Relaxed structures: SbSeI

The amount of Te in SbSeI was varied, by putting it in place of one I atom in cells of 24 and 12 atoms. In each cell the atoms and the lattice relaxed.

Te substituting for I in SbSeI (Pnma), 25% Te, relaxed in PBE+D3(BJ) (VASP):
12
Lattice="0 -4.009 0 -8.6299 0 -0.0807 -0.0982 0 -10.423" pbc="T T T"
Se -1.546 -1.002 -9.957
Sb -7.691 -1.002 -9.179
I -4.589 -3.007 -8.641
I -0.253 -3.007 -6.949
Sb -3.346 -1.002 -6.559
Se -5.881 -1.002 -5.704
Se -2.935 -3.007 -4.684
Sb -5.474 -3.007 -3.806
Te -8.585 -1.002 -3.582
I -4.114 -1.002 -1.798
Sb -0.881 -3.007 -1.542
Se -7.074 -3.007 -0.621
